Relaxed structures from a DFT study of 2H-MoTe2 (P63/mmc) with Ta on 12.5% of the Mo sites (1.6×10²¹ cm⁻³); bulk layered crystal, periodic array of neutral dopants, at the undoped r2SCAN+rVV10 lattice

They can include metastable forms, forms that only their symmetry keeps from distorting, and reference structures, such as a clean host or a free molecule. Many lattices were held, and may come from another functional.

A doped cell at another concentration (23 Mo, 1 Ta and 48 Te atoms), relaxed in r2SCAN+rVV10 on the undoped crystal's lattice:
72
Lattice="0 12.2706 0 -10.6266 6.1353 0 0 0 14.1809" pbc="T T T"
Te -8.814 7.133 1.729
Te -5.294 7.146 1.744
Te -1.765 7.165 1.745
Te -3.546 10.213 1.746
Te -10.62 10.258 1.73
Te -8.848 13.301 1.745
Te -5.318 13.281 1.744
Te -1.798 13.268 1.73
Te -7.066 16.348 1.745
Te -3.527 4.08 1.755
Te -7.086 10.214 1.754
Te -10.619 16.364 1.754
Mo -5.3 5.104 3.544
Mo -1.768 5.136 3.544
Ta -10.619 8.174 3.545
Mo -7.049 8.164 3.545
Mo -3.536 8.173 3.545
Mo -5.314 11.239 3.544
Mo -1.784 11.225 3.544
Mo -8.843 11.271 3.544
Mo -10.62 14.318 3.545
Mo -7.077 14.309 3.544
Mo -3.562 14.299 3.544
Mo -8.828 17.359 3.545
Te -3.527 4.079 5.334
Te -5.294 7.145 5.345
Te -1.765 7.165 5.344
Te -7.086 10.215 5.334
Te -3.546 10.212 5.343
Te -8.848 13.301 5.343
Te -5.318 13.281 5.344
Te -7.066 16.348 5.343
Te -10.62 16.364 5.335
Te -8.814 7.132 5.36
Te -10.619 10.259 5.359
Te -1.798 13.268 5.359
Te -3.542 2.046 8.837
Te 0 2.045 8.835
Te -8.856 5.113 8.837
Te -5.313 5.113 8.836
Te -1.771 5.113 8.837
Te -7.084 8.181 8.838
Te -3.542 8.181 8.838
Te 0 8.18 8.836
Te -8.856 11.249 8.837
Te -5.313 11.248 8.835
Te -1.771 11.248 8.837
Te -7.084 14.316 8.838
Mo -1.771 1.023 10.634
Mo -7.084 4.091 10.633
Mo -3.543 4.091 10.634
Mo 0 4.09 10.634
Mo -8.856 7.158 10.634
Mo -5.313 7.157 10.634
Mo -1.77 7.158 10.634
Mo -7.083 10.227 10.634
Mo -3.543 10.226 10.633
Mo 0 10.224 10.634
Mo -8.856 13.294 10.633
Mo -5.313 13.292 10.633
Te -3.543 2.046 12.43
Te 0 2.045 12.432
Te -8.856 5.113 12.43
Te -5.313 5.113 12.432
Te -1.772 5.113 12.43
Te -7.084 8.181 12.43
Te -3.542 8.181 12.429
Te 0 8.18 12.431
Te -8.855 11.249 12.43
Te -5.313 11.248 12.432
Te -1.771 11.248 12.43
Te -7.084 14.316 12.429

A doped cell (Mo7TaTe16, net moment 0.2 μB), relaxed in r2SCAN+rVV10 on the undoped crystal's lattice:
{"group": "P-6m2", "cell": {"a": 7.084, "c": 14.181}, "sites": [["Mo", "1f", "2/3", "1/3", 0.5], ["Mo", "3j", 0.0008, 0.5004, 0], ["Mo", "3k", 0.1667, 0.3333, 0.5], ["Ta", "1a", 0, 0, 0], ["Te", "2g", 0, 0, 0.3732], ["Te", "2i", "2/3", "1/3", 0.1262], ["Te", "6n", 0, 0.5, 0.3733], ["Te", "6n", 0.1685, 0.3369, 0.1284]]}
